Relaxed structures: BaSrHfTiO6

One point defect at a time was put into BaSrHfTiO6: Hf vacancy; Ba vacancy; Sr-on-Ba antisite. The perfect cell has 40 atoms. Its lattice was held, and the atoms relaxed.

A neutral Hf vacancy in BaSrHfTiO6 (F-43m), 40-atom cell, spin-polarized, relaxed in PBE:
{"group": "P-43m", "cell": {"a": 8.153}, "sites": [["Ba", "4e", 0.2433, 0.2433, 0.7567], ["Hf", "3c", 0, 0.5, 0.5], ["O", "6f", 0, 0, 0.2679], ["O", "6g", 0.2565, 0.5, 0.5], ["O", "12h", 0, 0.2447, 0.5], ["Sr", "4e", 0.2269, 0.2269, 0.2269], ["Ti", "1b", 0.5, 0.5, 0.5], ["Ti", "3d", 0, 0, 0.5]]}

A neutral Ba vacancy in BaSrHfTiO6 (F-43m), 40-atom cell, spin-polarized, relaxed in PBE:
{"group": "P-43m", "cell": {"a": 8.153}, "sites": [["Ba", "3c", 0, 0.5, 0.5], ["Hf", "4e", 0.2461, 0.2461, 0.2461], ["O", "12i", 0.0085, 0.2553, 0.7447], ["O", "12i", 0.2502, 0.2502, 0.5046], ["Sr", "1b", 0.5, 0.5, 0.5], ["Sr", "3d", 0, 0, 0.5], ["Ti", "4e", 0.2456, 0.2456, 0.7544]]}

A neutral Sr-on-Ba antisite in BaSrHfTiO6 (F-43m), 40-atom cell, relaxed in PBE:
{"group": "P-43m", "cell": {"a": 8.153}, "sites": [["Ba", "3c", 0, 0.5, 0.5], ["Hf", "4e", 0.2495, 0.2495, 0.2495], ["O", "12i", 0.0064, 0.2474, 0.7526], ["O", "12i", 0.2489, 0.2489, 0.5064], ["Sr", "1a", 0, 0, 0], ["Sr", "1b", 0.5, 0.5, 0.5], ["Sr", "3d", 0, 0, 0.5], ["Ti", "4e", 0.2484, 0.2484, 0.7516]]}
